Relaxed structures: Cd5PbSe6

In Cd5PbSe6, every Pb atom was replaced by Be, Mg or Zn. Each began in the structure of Cd5PbSe6, and the atoms and the lattice relaxed within its symmetry.

Cd5MgSe6 (P-3m1), relaxed in PBEsol (GPAW):
{"group": "P-3m1", "cell": {"a": 3.954, "c": 19.406}, "sites": [["Cd", "1b", 0, 0, 0.5], ["Cd", "2d", "1/3", "2/3", 0.1636], ["Cd", "2d", "1/3", "2/3", 0.6683], ["Mg", "1a", 0, 0, 0], ["Se", "2c", 0, 0, 0.2476], ["Se", "2d", "1/3", "2/3", 0.4159], ["Se", "2d", "1/3", "2/3", 0.9209]]}
